Relaxed structures: YRh2Bi2

Films of YRh2Bi2 with (010) faces were cut to different thicknesses. Each has the bulk's composition, and bare surfaces. Indices refer to the conventional cell of the ordered crystal (Pmmn). On the tetragonal axes of the simpler crystal in which Y and Bi aren't told apart, (010) is of the type {100}. The in-plane lattice was held at the bulk's, and all atoms relaxed.

YRh2Bi2 (Pmmn), relaxed in PBEsol:
{"group": "Pmmn", "origin": 2, "cell": {"a": 4.618, "b": 4.746, "c": 10.003}, "sites": [["Bi", "2a", 0.25, 0.25, 0.1638], ["Bi", "2a", 0.25, 0.25, 0.4992], ["Rh", "2b", 0.25, 0.75, 0.0048], ["Rh", "2b", 0.25, 0.75, 0.6726], ["Y", "2a", 0.25, 0.25, 0.8255]]}

The (010) surface of YRh2Bi2 (Pmmn), 4.7 Å film, relaxed in r2SCAN:
10
Lattice="10.104 0 0 0 4.6199 0 0 0 15.3731" pbc="T T F"
Bi 8.546 2.31 6.368
Y 1.728 2.31 6.451
Bi 5.19 2.31 6.539
Rh 6.865 0 6.833
Rh 10.032 0 6.758
Rh 3.239 2.31 8.54
Rh 0.072 2.31 8.615
Bi 4.914 0 8.835
Y 8.376 0 8.922
Bi 1.559 0 9.005

The (010) surface of YRh2Bi2 (Pmmn), 4.7 Å film, relaxed in PBEsol:
10
Lattice="10.0022 0 0 0 4.618 0 0 0 15.3731" pbc="T T F"
Y 1.697 2.309 6.44
Bi 8.43 2.309 6.409
Bi 5.139 2.309 6.567
Rh 6.839 0 6.835
Rh 9.905 0 6.765
Rh 3.163 2.309 8.538
Rh 0.098 2.309 8.608
Bi 4.864 0 8.806
Y 8.305 0 8.933
Bi 1.572 0 8.964

The (010) surface of YRh2Bi2 (Pmmn), 7.1 Å film, relaxed in r2SCAN:
15
Lattice="10.104 0 0 0 4.6199 0 0 0 17.7462" pbc="T T F"
Bi 5.046 2.31 6.371
Bi 8.506 2.31 6.438
Y 1.712 2.31 6.49
Rh 6.839 0 6.613
Rh 10.076 0 6.773
Bi 1.724 0 8.873
Bi 5.045 0 8.873
Y 8.254 0 8.873
Rh 0.005 2.31 8.873
Rh 3.353 2.31 8.873
Rh 10.076 0 10.974
Rh 6.839 0 11.133
Y 1.712 2.31 11.256
Bi 8.506 2.31 11.308
Bi 5.046 2.31 11.375

The (010) surface of YRh2Bi2 (Pmmn), 7.1 Å film, relaxed in PBEsol:
15
Lattice="10.0022 0 0 0 4.618 0 0 0 17.7462" pbc="T T F"
Bi 5.019 2.309 6.426
Y 1.683 2.309 6.514
Bi 8.401 2.309 6.464
Rh 6.786 0 6.631
Rh 9.963 0 6.779
Bi 1.706 0 8.873
Bi 4.99 0 8.873
Y 8.182 0 8.873
Rh 0.021 2.309 8.873
Rh 3.298 2.309 8.873
Rh 9.963 0 10.967
Rh 6.786 0 11.116
Y 1.683 2.309 11.232
Bi 5.019 2.309 11.32
Bi 8.401 2.309 11.282

The (010) surface of YRh2Bi2 (Pmmn), 9.5 Å film, relaxed in r2SCAN:
20
Lattice="10.104 0 0 0 4.6199 0 0 0 20.1193" pbc="T T F"
Bi 5.095 2.31 6.343
Bi 8.477 2.31 6.441
Y 1.652 2.31 6.46
Rh 6.834 0 6.654
Rh 10.001 0 6.77
Rh 3.343 2.31 8.63
Bi 1.662 0 8.823
Bi 5.027 0 8.763
Rh 10.035 2.31 8.822
Y 8.283 0 8.944
Y 1.821 2.31 11.175
Rh 0.069 0 11.298
Bi 8.442 2.31 11.296
Bi 5.077 2.31 11.357
Rh 6.761 0 11.489
Rh 0.103 2.31 13.35
Rh 3.27 2.31 13.466
Bi 1.627 0 13.678
Y 8.452 0 13.66
Bi 5.009 0 13.777

The (010) surface of YRh2Bi2 (Pmmn), 9.5 Å film, relaxed in PBEsol:
20
Lattice="10.0022 0 0 0 4.618 0 0 0 20.1193" pbc="T T F"
Bi 5.065 2.309 6.427
Y 1.647 2.309 6.499
Bi 8.393 2.309 6.473
Rh 6.788 0 6.687
Rh 9.915 0 6.787
Rh 3.304 2.309 8.689
Bi 4.991 0 8.811
Rh 9.975 2.309 8.813
Bi 1.657 0 8.856
Y 8.223 0 8.943
Y 1.779 2.309 11.177
Rh 0.027 0 11.306
Bi 5.011 2.309 11.308
Bi 8.345 2.309 11.263
Rh 6.698 0 11.43
Rh 0.087 2.309 13.332
Rh 3.214 2.309 13.432
Bi 1.609 0 13.646
Y 8.355 0 13.62
Bi 4.937 0 13.692
